Trigonal Cs2RbSb2I9 from first principles

This crystal was modelled from Cs3Sb2I9 (P-3m1) by replacing 33.3% of the Cs by Rb in an ordered pattern.

Structure relaxed by PBEsol in the program VASP. Also run on that structure: the hybrid PBE0 (VASP). Relaxed separately: the machine-learned potential PET-OMAD-S+D3(BJ) and rSCAN (VASP).

Computing times, on virtual CPUs of a shared Intel Xeon server
Method | k-points | One run
PBEsol (VASP) | 3×3×2 | 3.2 min on 1 CPU
rSCAN (VASP) | 3×3×2 | 3.4 min on 4 CPUs
PBE0 (VASP) | 2×2×1 | 2.4 min on 2 CPUs
PET-OMAD-S+D3(BJ) | n/a | under 1 s on 1 CPU
One run is the wall time to compute the 14-atom cell from scratch, at fixed geometry with those k-points, plus any analysis of its bands, orbitals and charges, which differs between methods.

Spin-orbit coupling is left out of the properties listed below, though the crystal holds I. The formation energy's elemental references include the I2 molecule.

Property | PBEsol | PBE0 | PET-OMAD-S+D3(BJ) | rSCAN
Band gap (eV) | 1.29 | 2.43 | n/a | 1.64
Formation energy (eV/atom) | −1.078 | n/a | −1.216 | −1.136
Volume per atom (Å³) | 44.30 | n/a | 40.61 | 47.21
Bulk modulus (GPa) | 12 | n/a | 17 | n/a
Harmonic-mean electron mass (m_e) | 0.234 | n/a | n/a | 0.281
Harmonic-mean hole mass (m_e) | 0.78 | n/a | n/a | 0.88

In PBEsol the gap is indirect; the valence edge is mainly I p and Sb s; the conduction edge is mainly Sb p and I p.

At 0 K, PBEsol finds a vibration that is very soft or unstable.

data_Cs2RbSb2I9
_symmetry_space_group_name_H-M 'P-3m1'
_symmetry_Int_Tables_number 164
_cell_length_a 8.337
_cell_length_b 8.337
_cell_length_c 10.305
_cell_angle_alpha 90
_cell_angle_beta 90
_cell_angle_gamma 120
loop_
_atom_site_label
_atom_site_fract_x
_atom_site_fract_y
_atom_site_fract_z
Sb1 0.6667 0.3333 0.1879
I1 0 0.5 0
I2 0.3293 0.1646 0.338
Rb1 0 0 0
Cs1 0.3333 0.6667 0.3314

Sb has 6 I at 2.89 to 3.09 Å.